Crystal record: La3ScS4 (Cmmm)

La3ScS4 was built from La3YS4 (Cmmm) by replacing Y by Sc.

How was it computed?
Structure relaxed by r2SCAN in our DFT code. Relaxed separately: PBEsol (our DFT code).

Computing times, on virtual CPUs of a shared AMD EPYC server
Method | k-points | One run
r2SCAN (our DFT code) | 6×6×10 | 83 s on 1 CPU
PBEsol (our DFT code) | 6×6×10 | 49 s on 1 CPU
MS-B86bl (VASP) | 6×6×10 | not given
r2SCAN+SOC (our DFT code) | 6×6×10 | 94 s on 2 CPUs
HSE06 (our DFT code) | 5×5×8 | 60 s on 4 CPUs
One run is the wall time to compute the 8-atom cell from scratch, at fixed geometry with those k-points, plus any analysis of its bands, orbitals and charges, which differs between methods.

The formation energy's elemental references include the S8 molecule. The resistivity is only the part that phonons cause in a perfect, ordered crystal, by the Boltzmann equation with harmonic phonons and no thermal expansion. In tests, half of 74 compounds measured 1.1 to 2 times r2SCAN's value, or 1.2 to 2.1 times PBEsol's, in part from their defects. A quarter measured more, carbides often several times as much, and a few about a third less than was computed. The mean over directions is the inverse of the mean conductivity, and is near a polycrystal's value.

Where are the atoms?
The crystal is orthorhombic (Cmmm). Its primitive cell in fractional coordinates:
a, b, c = 7.037, 7.037, 4.03 Å; α, β, γ = 90°, 90°, 109°
S 0.2752 0.2752 0.5
S 0.7248 0.7248 0.5
S 0.7361 0.2639 0
S 0.2639 0.7361 0
Sc 0.5 0.5 0
La 0 0 0
La 0 0.5 0.5
La 0.5 0 0.5

What is known of its stability?
At 0 K, r2SCAN finds no imaginary vibration in a supercell of 96 atoms.

What does the calculation predict?
Formation energy (eV/atom): r2SCAN gives −2.319, PBEsol gives −2.141
Volume per atom (Å³): r2SCAN gives 23.59, PBEsol gives 22.62
Resistivity from phonons at 300 K (mean over directions), in μΩ cm: r2SCAN gives 30.0, PBEsol gives 22.0
Bulk modulus (GPa): PBEsol gives 92

It has no band gap in r2SCAN, and the states at the Fermi level are mainly La d and Sc d. It has none in HSE06 either. PBEsol in the program GPAW has no result, as it didn't converge within the allowed steps.